Relaxed structures: Sc5O2

In Sc5O2, one Sc atom in 20 (site 3 of 3) was replaced by V or Mo. All runs used one cell of 28 atoms, in which the atoms and the lattice relaxed.

Sc5O2 (P-1), relaxed in HSE06:
{"group": "P-1", "cell": {"a": 5.516, "b": 6.146, "c": 7.654, "alpha": 103.26, "beta": 111.11, "gamma": 90.01}, "sites": [["O", "2i", 0.0942, 0.1931, 0.6976], ["O", "2i", 0.3967, 0.3068, 0.3024], ["Sc", "2i", 0.0932, 0.2501, 0.0002], ["Sc", "2i", 0.1392, 0.1343, 0.407], ["Sc", "2i", 0.268, 0.6344, 0.407], ["Sc", "2i", 0.3301, 0.5306, 0.7965], ["Sc", "2i", 0.4662, 0.0308, 0.7965]]}

V substituting for Sc (site 3 of 3) in Sc5O2 (P-1), 1 in 20, relaxed in r2SCAN:
28
Lattice="7.0765 2.7007 0.0142 -1.5615 5.4915 5.9149 -1.5046 -5.4584 5.8992" pbc="T T T"
O 4.632 1.364 1.166
Sc -0.319 -0.466 1.442
Sc 3.624 3.024 2.167
Sc 0.729 2.317 2.745
Sc 4.787 0.363 3.105
Sc 1.927 -0.325 3.699
O 3.866 -1.402 4.086
O 3.841 4.111 4.128
Sc 5.916 3.202 4.462
O 0.894 1.339 4.746
Sc 2.875 -3.133 5.138
Sc 2.878 2.373 5.133
Sc -0.008 3.195 5.709
Sc 0.011 -2.413 5.775
Sc 4.024 -0.393 6.076
Sc 3.957 5.102 6.11
Sc 1.121 0.362 6.707
V 1.155 5.815 6.719
O 3.104 1.375 7.077
Sc -1.901 -0.492 7.405
O 0.171 -1.365 7.729
O 0.161 4.155 7.696
Sc 2.112 3.139 8.042
Sc -0.814 2.367 8.663
Sc 3.289 0.376 9.049
Sc 0.328 -0.334 9.732
Sc -2.663 0.521 10.389
O -0.63 1.396 10.69

V substituting for Sc (site 3 of 3) in Sc5O2 (P-1), 1 in 20, relaxed in PBEsol:
28
Lattice="6.9917 2.6706 0.0123 -1.5508 5.4475 5.8583 -1.4874 -5.3992 5.8302" pbc="T T T"
O 4.561 1.339 1.158
Sc -0.318 -0.448 1.426
Sc 3.578 3.006 2.134
Sc 0.716 2.294 2.707
Sc 4.737 0.367 3.086
Sc 1.903 -0.329 3.667
O 3.828 -1.392 4.049
O 3.797 4.061 4.09
Sc 5.843 3.16 4.41
O 0.881 1.332 4.692
Sc 2.842 2.342 5.068
Sc -0.014 3.173 5.643
Sc 0.002 -2.375 5.695
Sc 3.972 -0.391 6.024
Sc 3.909 5.052 6.059
Sc 1.099 0.377 6.65
V 1.136 5.781 6.642
O 3.061 1.373 7.006
Sc -1.886 -0.465 7.325
O 0.156 -1.335 7.639
O 0.162 4.152 7.597
Sc 2.081 3.125 7.951
Sc -0.809 2.358 8.566
Sc 3.241 0.387 8.962
Sc 0.323 -0.332 9.628
Sc -2.645 0.521 10.275
O -0.637 1.374 10.587
Sc 1.286 2.338 10.923

V substituting for Sc (site 3 of 3) in Sc5O2 (P-1), 1 in 20, relaxed in HSE06:
28
Lattice="7.0813 2.6967 0.0216 -1.5555 5.4808 5.9168 -1.4982 -5.4536 5.9067" pbc="T T T"
O 4.648 1.367 1.168
Sc -0.322 -0.472 1.439
Sc 3.618 3.013 2.182
Sc 0.721 2.325 2.747
Sc 4.797 0.348 3.099
Sc 1.939 -0.319 3.696
O 3.859 -1.415 4.078
O 3.849 4.124 4.137
Sc -1.154 0.501 4.458
O 0.891 1.313 4.751
Sc 2.879 2.377 5.142
Sc 2.877 -3.134 5.163
Sc -0.004 3.193 5.715
Sc 0.01 -2.427 5.797
Sc 4.044 -0.393 6.081
Sc 3.976 5.092 6.121
Sc 1.142 0.357 6.704
V 1.171 5.804 6.742
O 3.126 1.376 7.088
Sc -1.895 -0.498 7.406
O 0.186 -1.362 7.733
O 0.164 4.129 7.726
Sc 2.117 3.141 8.04
Sc -0.821 2.359 8.671
Sc 3.319 0.36 9.061
Sc 0.339 -0.341 9.744
Sc -2.643 0.514 10.406
O -0.61 1.407 10.692

Mo substituting for Sc (site 3 of 3) in Sc5O2 (P-1), 1 in 20, relaxed in r2SCAN:
28
Lattice="7.0874 2.7157 0.0065 -1.5564 5.4854 5.9171 -1.519 -5.4738 5.9163" pbc="T T T"
O 4.679 1.42 1.178
Sc -0.304 -0.457 1.441
Sc 3.632 3.035 2.171
Sc 0.747 2.31 2.742
Sc 4.769 0.366 3.105
Sc 1.924 -0.325 3.711
O 3.855 -1.404 4.089
O 3.85 4.128 4.132
Sc -1.159 0.499 4.462
O 0.895 1.336 4.75
Sc 2.89 -3.129 5.147
Sc 2.887 2.379 5.142
Sc -0.005 3.198 5.7
Sc -0.007 -2.416 5.781
Sc 4.02 -0.389 6.07
Sc 3.953 5.114 6.109
Sc 1.121 0.349 6.712
Mo 1.121 5.761 6.708
O 3.104 1.367 7.084
Sc -1.907 -0.502 7.422
O 0.168 -1.384 7.736
O 0.145 4.086 7.74
Sc 2.126 3.125 8.054
Sc -0.825 2.353 8.67
Sc 3.291 0.367 9.053
Sc 0.32 -0.345 9.734
Sc -2.667 0.489 10.426
O -0.627 1.421 10.676

Mo substituting for Sc (site 3 of 3) in Sc5O2 (P-1), 1 in 20, relaxed in PBEsol:
28
Lattice="7.0021 2.6901 0.0007 -1.5445 5.4391 5.8559 -1.5053 -5.4228 5.8512" pbc="T T T"
O 4.611 1.394 1.166
Sc -0.304 -0.448 1.43
Sc 3.584 3.018 2.134
Sc 0.736 2.283 2.699
Sc 4.718 0.371 3.085
Sc 1.899 -0.337 3.682
O 3.821 -1.395 4.053
O 3.805 4.076 4.089
Sc -1.15 0.487 4.412
O 0.882 1.326 4.693
Sc 2.848 2.344 5.072
Sc -0.011 3.174 5.629
Sc -0.013 -2.384 5.702
Sc 3.968 -0.39 6.021
Sc 3.904 5.063 6.052
Mo 1.101 5.737 6.638
Sc 1.099 0.362 6.654
O 3.061 1.363 7.011
Sc -1.893 -0.487 7.339
O 0.15 -1.358 7.647
O 0.14 4.077 7.637
Sc 2.091 3.109 7.959
Sc -0.82 2.336 8.566
Sc 3.24 0.373 8.968
Sc 0.31 -0.351 9.63
Sc -2.653 0.487 10.306
O -0.641 1.391 10.561
Sc 1.302 2.326 10.93

Mo substituting for Sc (site 3 of 3) in Sc5O2 (P-1), 1 in 20, relaxed in HSE06:
28
Lattice="7.0943 2.6972 0.0224 -1.5532 5.4703 5.9257 -1.5013 -5.4518 5.9222" pbc="T T T"
O 4.675 1.413 1.187
Sc -0.298 -0.439 1.431
Sc 3.623 3.008 2.201
Sc 0.728 2.322 2.761
Sc 4.79 0.342 3.098
Sc 1.942 -0.312 3.705
O 3.843 -1.407 4.079
O 3.854 4.137 4.145
Sc -1.149 0.487 4.471
O 0.889 1.31 4.768
Sc 2.91 -3.116 5.178
Sc 2.897 2.388 5.166
Sc 0.001 3.185 5.727
Sc -0.003 -2.432 5.813
Sc 4.045 -0.39 6.068
Sc 3.981 5.095 6.126
Sc 1.148 0.344 6.711
Mo 1.154 5.727 6.73
O 3.129 1.36 7.098
Sc -1.898 -0.486 7.422
O 0.195 -1.374 7.748
O 0.162 4.067 7.77
Sc 2.14 3.118 8.063
Sc -0.831 2.363 8.696
Sc 3.338 0.351 9.065
Sc 0.34 -0.342 9.752
Sc -2.64 0.477 10.453
O -0.597 1.426 10.706
